Relaxed structures: Hf2NiC

Films of Hf2NiC with (110) faces were cut to different thicknesses. Each has the bulk's composition, and bare surfaces. Indices refer to the conventional cell of the ordered crystal (Cmcm). The in-plane lattice was held at the bulk's, and all atoms relaxed.

The (110) surface of Hf2NiC (Cmcm), 6.5 Å film, relaxed in r2SCAN:
16
Lattice="3.3938 0 0 0 10.2818 0 0 0 19.0009" pbc="T T F"
Hf 0.848 1.796 6.559
C 0.848 3.841 7.088
Hf 0.848 6.009 7.391
Ni 0.848 9.14 7.469
Ni 2.545 0.554 7.885
Hf 2.545 3.602 8.492
C 2.545 5.913 8.74
Hf 2.545 8.218 9.165
Hf 0.848 0.984 9.835
C 0.848 3.289 10.26
Hf 0.848 5.6 10.509
Ni 0.848 8.648 11.116
Ni 2.545 0.062 11.532
Hf 2.545 3.192 11.609
C 2.545 5.361 11.913
Hf 2.545 7.406 12.442

The (110) surface of Hf2NiC (Cmcm), 6.5 Å film, relaxed in PBEsol:
16
Lattice="3.3743 0 0 0 10.2322 0 0 0 19.0009" pbc="T T F"
Hf 0.844 1.798 6.578
C 0.844 3.836 7.091
Hf 0.844 5.988 7.41
Ni 0.844 9.099 7.485
Ni 2.531 0.535 7.898
Hf 2.531 3.589 8.505
C 2.531 5.887 8.764
Hf 2.531 8.164 9.182
Hf 0.844 0.993 9.819
C 0.844 3.27 10.237
Hf 0.844 5.569 10.496
Ni 0.844 8.622 11.103
Ni 2.531 0.059 11.516
Hf 2.531 3.169 11.591
C 2.531 5.322 11.91
Hf 2.531 7.359 12.423

The (110) surface of Hf2NiC (Cmcm), 13.1 Å film, relaxed in r2SCAN:
32
Lattice="3.3938 0 0 0 10.2818 0 0 0 25.5454" pbc="T T F"
Hf 0.848 1.853 6.484
C 0.848 3.85 7.052
Hf 0.848 5.963 7.401
Ni 0.848 9.118 7.392
Ni 2.545 0.566 7.79
Hf 2.545 3.598 8.566
C 2.545 5.874 8.795
Hf 2.545 8.179 9.055
Hf 0.848 1.06 9.705
C 0.848 3.274 10.183
Hf 0.848 5.543 10.548
Ni 0.848 8.631 10.905
Ni 2.545 10.276 11.264
Hf 2.545 3.089 11.782
C 2.545 5.354 12.112
Hf 2.545 7.578 12.471
Hf 0.848 0.544 13.074
C 0.848 2.768 13.433
Hf 0.848 5.033 13.764
Ni 0.848 8.128 14.281
Ni 2.545 9.773 14.64
Hf 2.545 2.579 14.998
C 2.545 4.848 15.363
Hf 2.545 7.062 15.841
Hf 0.848 10.225 16.491
C 0.848 2.248 16.75
Hf 0.848 4.524 16.979
Ni 0.848 7.556 17.756
Hf 2.545 2.159 18.145
Ni 2.545 9.286 18.153
C 2.545 4.272 18.494
Hf 2.545 6.269 19.061

The (110) surface of Hf2NiC (Cmcm), 13.1 Å film, relaxed in PBEsol:
32
Lattice="3.3743 0 0 0 10.2322 0 0 0 25.5454" pbc="T T F"
Hf 0.844 1.853 6.523
C 0.844 3.846 7.08
Hf 0.844 5.948 7.448
Ni 0.844 9.094 7.435
Ni 2.531 0.555 7.825
Hf 2.531 3.585 8.596
C 2.531 5.854 8.843
Hf 2.531 8.132 9.096
Hf 0.844 1.069 9.721
C 0.844 3.265 10.196
Hf 0.844 5.52 10.56
Ni 0.844 8.597 10.927
Ni 2.531 10.228 11.269
Hf 2.531 3.077 11.787
C 2.531 5.326 12.126
Hf 2.531 7.531 12.48
Hf 0.844 0.552 13.066
C 0.844 2.757 13.42
Hf 0.844 5.006 13.759
Ni 0.844 8.087 14.277
Ni 2.531 9.718 14.619
Hf 2.531 2.563 14.985
C 2.531 4.818 15.349
Hf 2.531 7.014 15.824
Hf 0.844 10.183 16.449
C 0.844 2.229 16.703
Hf 0.844 4.498 16.95
Ni 0.844 7.528 17.72
Hf 2.531 2.135 18.098
Ni 2.531 9.221 18.111
C 2.531 4.237 18.466
Hf 2.531 6.23 19.022

The (110) surface of Hf2NiC (Cmcm), 16.4 Å film, relaxed in r2SCAN:
40
Lattice="3.3938 0 0 0 10.2818 0 0 0 28.8177" pbc="T T F"
Hf 0.848 1.853 6.467
C 0.848 3.848 7.039
Hf 0.848 5.956 7.393
Ni 0.848 9.12 7.378
Ni 2.545 0.562 7.774
Hf 2.545 3.591 8.556
C 2.545 5.867 8.788
Hf 2.545 8.173 9.046
Hf 0.848 1.053 9.69
C 0.848 3.266 10.172
Hf 0.848 5.533 10.54
Ni 0.848 8.618 10.889
Ni 2.545 10.265 11.239
Hf 2.545 3.083 11.781
C 2.545 5.34 12.112
Hf 2.545 7.563 12.451
Hf 0.848 0.56 13.047
C 0.848 2.767 13.421
Hf 0.848 5.008 13.773
Ni 0.848 8.107 14.247
Ni 2.545 9.757 14.571
Hf 2.545 2.574 15.045
C 2.545 4.815 15.397
Hf 2.545 7.022 15.771
Hf 0.848 0.019 16.367
C 0.848 2.242 16.706
Hf 0.848 4.499 17.037
Ni 0.848 7.599 17.578
Ni 2.545 9.246 17.928
Hf 2.545 2.049 18.278
C 2.545 4.316 18.646
Hf 2.545 6.529 19.128
Hf 0.848 9.69 19.771
C 0.848 1.715 20.03
Hf 0.848 3.991 20.261
Ni 0.848 7.02 21.044
Hf 2.545 1.626 21.425
Ni 2.545 8.744 21.44
C 2.545 3.734 21.779
Hf 2.545 5.729 22.351

The (110) surface of Hf2NiC (Cmcm), 16.4 Å film, relaxed in PBEsol:
40
Lattice="3.3743 0 0 0 10.2322 0 0 0 28.8177" pbc="T T F"
Hf 0.844 1.854 6.52
C 0.844 3.845 7.082
Ni 0.844 9.092 7.429
Hf 0.844 5.945 7.453
Ni 2.531 0.554 7.823
Hf 2.531 3.581 8.599
C 2.531 5.849 8.848
Hf 2.531 8.133 9.096
Hf 0.844 1.064 9.718
C 0.844 3.258 10.201
Hf 0.844 5.512 10.568
Ni 0.844 8.587 10.922
Ni 2.531 10.219 11.254
Hf 2.531 3.073 11.799
C 2.531 5.317 12.138
Hf 2.531 7.522 12.472
Hf 0.844 0.565 13.049
C 0.844 2.757 13.424
Hf 0.844 4.986 13.779
Ni 0.844 8.071 14.256
Ni 2.531 9.707 14.562
Hf 2.531 2.559 15.039
C 2.531 4.788 15.394
Hf 2.531 6.981 15.768
Hf 0.844 0.023 16.346
C 0.844 2.229 16.679
Hf 0.844 4.473 17.018
Ni 0.844 7.558 17.563
Ni 2.531 9.191 17.896
Hf 2.531 2.034 18.25
C 2.531 4.287 18.617
Hf 2.531 6.482 19.1
Hf 0.844 9.645 19.722
C 0.844 1.696 19.97
Hf 0.844 3.964 20.218
Ni 0.844 6.991 20.995
Hf 2.531 1.601 21.365
Ni 2.531 8.686 21.388
C 2.531 3.701 21.735
Hf 2.531 5.691 22.298
